Crystal record: ZrTiTe6 (P-1)

ZrTiTe6 was modelled from ZrTe3 (P21/m) by replacing 50% of the Zr by Ti in an ordered pattern.

How was it computed?
Our DFT code relaxed the cell in r2SCAN+D3(BJ), with our DFT code's soft PAW datasets, plane waves to 500 eV, Gaussian smearing of 0.1 eV. That geometry also served for the hybrid HSE06+D3(BJ) (our DFT code) and MGGAC (VASP). A copy was also relaxed with rVV10 (our DFT code).

Computing times, on virtual CPUs of a shared AMD EPYC server
Method | k-points | One run
r2SCAN+D3(BJ) (our DFT code) | 5×5×5 | 67 s on 6 CPUs
r2SCAN+D3(BJ) (VASP) | 5×5×5 | not given
rVV10 (our DFT code) | 5×5×5 | 4 min on 2 CPUs
r2SCAN (our DFT code) | 5×5×5 | 77 s on 4 CPUs
MGGAC (VASP) | 5×5×5 | not given
HSE06+D3(BJ) (our DFT code) | 5×5×5 | 2 min on 16 CPUs
HSEsol (our DFT code) | 5×5×5 | 1.9 min on 16 CPUs
One run is the wall time to compute the 16-atom cell from scratch, at fixed geometry with those k-points, plus any analysis of its bands, orbitals and charges, which differs between methods.

HSE06+D3(BJ) tends to make a metal's bands too wide and its moments too large, so a GGA is often nearer to measurement. MGGAC is a meta-GGA whose exchange comes from a model hole and depends on the kinetic energy density alone. The density of states is a broadened average over interpolated bands, and can be 20% or more from the value at the Fermi level itself.

Where are the atoms?
Triclinic, P-1 (No. 2), with a = 7.012 Å, b = 7.034 Å, c = 10.806 Å, α = 95.1°, β = 107.6°, γ = 113.4°
Ti 2i (0.147, 0.936, 0.3334)
Zr 2i (0.648, 0.436, 0.3337)
Te 2i (0.317, 0.249, 0.8290), 2i (0.169, 0.238, 0.1743), 2i (0.597, 0.002, 0.8360), 2i (0.079, 0.488, 0.8332), 2i (0.526, 0.260, 0.5503), 2i (0.038, 0.777, 0.5500)

What is known of its stability?
Its r2SCAN+D3(BJ) energy of mixing from ZrTe3 and TiTe3 in the P21/m structure is +10 meV/atom.

What does the calculation predict?
Formation energy (eV/atom): r2SCAN+D3(BJ) gives −0.700, rVV10 gives −0.537
Volume per atom (Å³): r2SCAN+D3(BJ) gives 28.29, rVV10 gives 29.53
Density of states within 0.4 eV of E_F (states/eV per atom): r2SCAN+D3(BJ) gives 0.31, HSE06+D3(BJ) gives 0.23, rVV10 gives 0.39, MGGAC gives 0.25

It has no band gap in r2SCAN+D3(BJ), and the states at the Fermi level are mainly Te p. It has none in HSE06+D3(BJ) or HSEsol either.